Ir4Ga3Zn (P4/mmm)

This crystal was modelled from Ir4Ga3Al (P4/mmm) by replacing Al by Zn.

PBEsol: plane-wave DFT, gave the structure
HSE06: hybrid DFT, relaxed for itself
PET-OMat-S: machine-learned potential, relaxed for itself

Computing times, on virtual CPUs of a shared AMD EPYC server
Method | k-points | One run
PBEsol | 12×12×3 | 37 s on 1 CPU
r2SCAN | 12×12×3 | 50 s on 1 CPU
HSE06 | 10×10×3 | 38 s on 6 CPUs
PET-OMat-S | n/a | under 1 s on 1 CPU
One run is the wall time to compute the 8-atom cell from scratch, at fixed geometry with those k-points, plus any analysis of its bands, orbitals and charges, which differs between methods.

The resistivity is only the part that phonons cause in a perfect, ordered crystal, by the Boltzmann equation with harmonic phonons and no thermal expansion. In tests, half of 74 compounds measured 1.1 to 2 times r2SCAN's value, or 1.2 to 2.1 times PBEsol's, in part from their defects. A quarter measured more, carbides often several times as much, and a few about a third less than was computed. Spin-orbit coupling is left out, and can matter with Ir: in tests with Ta, W, Re, Ir and Pt, leaving it out put the resistivity 4 to 36% low. The mean over directions is the inverse of the mean conductivity, and is near a polycrystal's value. HSE06 tends to make a metal's bands too wide and its moments too large, so a GGA is often nearer to measurement. The density of states is a broadened average over interpolated bands, and can be 20% or more from the value at the Fermi level itself.

Property | PBEsol | HSE06 | PET-OMat-S
Formation energy (eV/atom) | −0.380 | −0.566 | −0.368
Volume per atom (Å³) | 13.63 | 13.70 | 14.18
Resistivity from phonons at 300 K (mean over directions), in μΩ cm | 4.84 | n/a | n/a
Bulk modulus (GPa) | 245 | n/a | 210
Density of states at E_F (states/eV per atom) | 0.19 | 0.13 | n/a
Shear modulus (GPa) | 95 | n/a | 85

It has no band gap in PBEsol. It has none in HSE06 either.

At 0 K, PBEsol finds no imaginary vibration in a supercell of 256 atoms.

Tetragonal, P4/mmm (No. 123), with a = 3.010 Å, c = 12.036 Å
Zn 1d (1/2, 1/2, 1/2)
Ga 1c (1/2, 1/2, 0), 2h (1/2, 1/2, 0.2545)
Ir 2g (0, 0, 0.1248), 2g (0, 0, 0.3730)